ScMgLa2 (Pmm2)

This crystal was modelled from CaMgLa2 (Pmm2) by replacing Ca by Sc.

How was it computed?
Our DFT code relaxed the cell in r2SCAN, with our DFT code's soft PAW datasets, plane waves to 500 eV, Gaussian smearing of 0.1 eV. A copy was also relaxed with the hybrid HSE06 (our DFT code).

Computing times, on virtual CPUs of a shared AMD EPYC server
Method | k-points | One run
r2SCAN (our DFT code) | 10×8×5 | 84 s on 1 CPU
MS0 (VASP) | 10×8×5 | not given
r2SCAN+SOC (our DFT code) | 10×8×5 | 2.4 min on 1 CPU
HSE06 (our DFT code) | 8×7×4 | 1.7 min on 2 CPUs
HSEsol (our DFT code) | 8×7×4 | 1.7 min on 2 CPUs
One run is the wall time to compute the 4-atom cell from scratch, at fixed geometry with those k-points, plus any analysis of its bands, orbitals and charges, which differs between methods.

The plasma energy is the unscreened one, from the bands' slopes on the Fermi surface, which was sampled on a fine grid of its own, and not on the k-mesh. It is not the plasmon's energy, which is shifted by transitions between bands. Among metals that have been measured, Drude fits to optical data mostly come within 10% of such values for simple and noble metals. They are up to about 40% lower for transition metals and their compounds, and lower still for strongly correlated ones. The mean over directions is a root mean square. The product ρλ of resistivity and mean free path follows from the Fermi surface alone, which was sampled on a fine grid of its own, and not on the k-mesh. It assumes one mean free path λ for all electrons, and gives neither ρ nor λ by itself. The smaller it is, the less resistivity a thin film's or wire's surfaces add. As a guide to real films it is rough: among metals that have been measured, fits to resistivity against thickness match it for some, and are larger for most, at times tenfold. The mean over directions is a harmonic one. HSE06 tends to make a metal's bands too wide and its moments too large, so a GGA is often nearer to measurement.

Where are the atoms?
The crystal is orthorhombic, Pmm2 (No. 25), with a = 3.460 Å, b = 4.981 Å, c = 6.942 Å. Its sites are Mg 1d (1/2, 1/2, 0.219); Sc 1a (0, 0, 0.994); La 1a (0, 0, 0.477), 1d (1/2, 1/2, 0.739).

What is known of its stability?
At 0 K, PBEsol in our DFT code finds an imaginary vibration in a supercell of 480 atoms, which may only come from too few k-points. In r2SCAN it is unstable against its elements.

What does the calculation predict?
Method | Formation energy (eV/atom) | Volume per atom (Å³) | Drude plasma energy (mean over directions), in eV | Resistivity times mean free path, ρλ (mean over directions), in 10⁻¹⁶ Ω m²
r2SCAN | 0.046 | 29.91 | 3.32 | 14.5
HSE06 | 0.060 | 30.77 | n/a | n/a

It has no band gap in r2SCAN, and the states at the Fermi level are mainly La d and Sc d. It has none in HSE06 or HSEsol either. LDA in the program VASP disagrees on the volume per atom, giving 26.99 Å³.